Hf6GeAs2 (P-62m)

The starting structure is a calculated one from the Open Quantum Materials Database.

We optimised the atoms and lattice with plane-wave r2SCAN in our DFT code, keeping the symmetry. For comparison we relaxed it with PBEsol (our DFT code) and the machine-learned potential PET-OMat-S.

Computing times, on virtual CPUs of a shared AMD EPYC server
Method | k-points | One run
r2SCAN (our DFT code) | 5×5×8 | 94 s on 1 CPU
r2SCAN (GPAW) | 5×5×8 | not given
PBEsol (our DFT code) | 5×5×8 | 66 s on 1 CPU
HSE06 (our DFT code) | 5×5×8 | 95 s on 8 CPUs
HSE12s (our DFT code) | 5×5×8 | 1.7 min on 8 CPUs
PET-OMat-S | n/a | under 1 s on 1 CPU
One run is the wall time to compute the 9-atom cell from scratch, at fixed geometry with those k-points, plus any analysis of its bands, orbitals and charges, which differs between methods.

The density of states is a broadened average over interpolated bands, and can be 20% or more from the value at the Fermi level itself.

The crystal is hexagonal (P-62m). Its primitive cell in extended XYZ format, in Å:
9
Lattice="3.6124 -6.2568 0 3.6124 6.2568 0 0 0 3.8148" pbc="T T T"
Ge 0 0 0
As 3.612 -2.086 1.907
As 3.612 2.086 1.907
Hf 2.944 0 0
Hf 2.14 3.707 0
Hf 2.14 -3.707 0
Hf 5.392 0 1.907
Hf 0.916 1.587 1.907
Hf 0.916 -1.587 1.907

At 0 K, PBEsol finds no imaginary vibration at the zone centre.

Property | Method and value
Formation energy (eV/atom) | r2SCAN gives −0.794, PBEsol gives −0.769, PET-OMat-S gives −0.679
Volume per atom (Å³) | r2SCAN gives 19.16, PBEsol gives 18.75, PET-OMat-S gives 19.41
Bulk modulus (GPa) | PBEsol gives 146, PET-OMat-S gives 134
Density of states at E_F (states/eV per atom) | r2SCAN gives 0.32, PBEsol gives 0.37
Shear modulus (GPa) | PBEsol gives 76, PET-OMat-S gives 65
Debye temperature from elasticity (K) | PBEsol gives 305, PET-OMat-S gives 285
Highest phonon at Γ (cm⁻¹) | PBEsol gives 290, PET-OMat-S gives 279

It has no band gap in r2SCAN, and the states at the Fermi level are mainly Hf d. It has none in HSE06 or HSE12s either.